Orthorhombic ScB7N8 from first principles

This crystal was derived from AlB7N8 (Cmm2; itself made from BN by substitution) by replacing Al by Sc.

The geometry is from PBE+D3(BJ) (VASP, 520 eV cutoff) under symmetry constraints. Values from the machine-learned potential PET-OMat-S+D3(BJ) follow a separate relaxation.

Computing times, on virtual CPUs of a shared server
Method | k-points | One run
PBE+D3(BJ) (VASP) | 5×5×5 | 2.4 min on 1 CPU
PET-OMat-S+D3(BJ) | n/a | under 1 s on 1 CPU
One run is the wall time to compute the 16-atom cell from scratch, at fixed geometry with those k-points, plus any analysis of its bands, orbitals and charges, which differs between methods.

A machine-learned potential finds that this structure, once disturbed, distorts and gains at least 208 meV per atom. In PBE+D3(BJ), the conduction edge lies off the points of symmetry and was only roughly located, which at times puts the electron mass 10% or more off.

The crystal is orthorhombic (Cmm2). Its primitive cell in fractional coordinates:
a, b, c = 6.526, 6.526, 4.542 Å; α, β, γ = 90°, 90°, 131.89°
B 0.2653 0.2653 0.1641
B 0 0.5 0.8374
B 0.7347 0.7347 0.1641
B 0.5 0 0.8374
B 0.7526 0.2474 0.3324
B 0.5 0.5 0.6752
B 0.2474 0.7526 0.3324
N 0.7582 0.2418 0.6686
N 0.2983 0.2983 0.8621
N 0.2418 0.7582 0.6686
N 0.7017 0.7017 0.8621
N 0.5 0 0.1686
N 0 0 0.2435
N 0 0.5 0.1686
N 0.5 0.5 0.353
Sc 0 0 0.6619

At 0 K, PET-OMat-S+D3(BJ) finds it unstable, with imaginary vibration at the zone centre (down to 328i cm⁻¹).

Property | Method and value
Band gap (eV) | PBE+D3(BJ) gives 1.62
Formation energy (eV/atom) | PBE+D3(BJ) gives −0.958, PET-OMat-S+D3(BJ) gives −1.016
Volume per atom (Å³) | PBE+D3(BJ) gives 9.00, PET-OMat-S+D3(BJ) gives 8.92
Harmonic-mean electron mass (m_e) | PBE+D3(BJ) gives 0.734
Harmonic-mean hole mass (m_e) | PBE+D3(BJ) gives 1.96

In PBE+D3(BJ) the gap is indirect; the valence edge is mainly N p and Sc d; the conduction edge is mainly B p. The tight-binding model GFN1-xTB has no result, as it failed a test of convergence.